Magnetic moments of Y3FeO6 (Cmc21)

The starting structure is that of Sm3GaO6 (Cmc21), with Ga replaced by Fe, and Sm replaced by Y.

VASP relaxed the atoms and the lattice in PBE+U, with PBE PAW potentials (O, Fe_pv, Y_sv), a 520 eV cutoff, Gaussian smearing of 0.05 eV, U = 5.3 eV on Fe d and 3×3×4 k-points along the computed cell's own vectors. r2SCAN was run once at that geometry, with no U, from the same starting spins. The spins are collinear and spin–orbit coupling is left out, so no moment has an orbital part. An atom's moment is the part within a sphere round it, so the atoms' moments needn't add up to the cell's. In a test, such moments on V to Ni lay typically 0.2 to 0.4 μB from measured ordered moments. In a test, a search of spin orders like the one below ended with antiparallel spins for three in four known antiferromagnets, and with parallel ones for seven in eight ferromagnets.

Computing times, on virtual CPUs of a shared server
Method | k-points | Work | Runs | Total CPU time
PBE+U (VASP) | 3×3×4 | 1 cell of 20 atoms, relaxed | 3 | 36 min
r2SCAN (VASP) | 3×3×4 | 1 cell of 20 atoms, fixed geometry | 1 | 32 min
A total includes any relaxation, mostly from another method's geometry, and further runs for band edges, spin states, other properties or references, whose cells and meshes can differ.

The PBE+U formation energy is against the pure elements, each relaxed by the same method but with no U on Fe. It includes the fitted corrections of Wang et al. (2021) that the Materials Project uses: −0.687 eV for each O and −2.256 eV for each Fe. In a test on known compounds, such values lay typically 0.05 eV per atom from measured enthalpies, and over 0.18 in one case of ten. It doesn't show whether the crystal is stable against other compounds.

The crystal is orthorhombic (Cmc21). Its 20-atom cell in JSON:
{"lattice_angstrom": [[4.4474, -5.5815, 0.0], [4.4474, 5.5815, 0.0], [0.0, 0.0, 5.4701]], "species": ["O", "O", "O", "O", "O", "O", "O", "O", "O", "O", "O", "O", "Fe", "Fe", "Y", "Y", "Y", "Y", "Y", "Y"], "fractional": [[0.2155, 0.7845, 0.1526], [0.7845, 0.2155, 0.6526], [0.039, 0.961, 0.6553], [0.961, 0.039, 0.1553], [0.3559, 0.3228, 0.6944], [0.6441, 0.6772, 0.1944], [0.6772, 0.6441, 0.6944], [0.3228, 0.3559, 0.1944], [0.894, 0.4231, 0.1793], [0.106, 0.5769, 0.6793], [0.5769, 0.106, 0.1793], [0.4231, 0.894, 0.6793], [0.1925, 0.8075, 0.4974], [0.8075, 0.1925, 0.9974], [0.398, 0.602, 0.921], [0.602, 0.398, 0.421], [0.2991, 0.0881, 0.9673], [0.7009, 0.9119, 0.4673], [0.9119, 0.7009, 0.9673], [0.0881, 0.2991, 0.4673]]}

Spin moments in μB, in the same order of atoms:
PBE+U: 0.12 0.12 0.15 0.15 0.00 0.00 0.00 0.00 0.16 0.16 0.16 0.16 4.17 4.17 0.01 0.01 0.02 0.02 0.02 0.02
r2SCAN: 0.15 0.15 0.20 0.20 0.00 0.00 0.00 0.00 0.20 0.20 0.20 0.20 3.95 3.95 0.01 0.01 0.02 0.02 0.02 0.02

Net spin moment of the 20-atom cell: PBE+U gives 10.00 μB, r2SCAN gives 10.00 μB
Formation energy: PBE+U gives −3.435 eV/atom
Volume: PBE+U gives 13.58 Å³ per atom

In PBE+U the state given has parallel spins, and a gap at the computed k-points. Its spins started with sizes of 5 μB on Fe. The crystal was first relaxed from a start with parallel spins, and one other pattern of signs was then tried at that geometry. The first state is the one given. The other had antiparallel spins that cancel, and lay 2 meV per atom of Fe above it. So small a difference leaves the true order open. The relaxation kept the symmetry of the atoms and their starting spins. Any distortions of under 0.02 Å were then averaged out.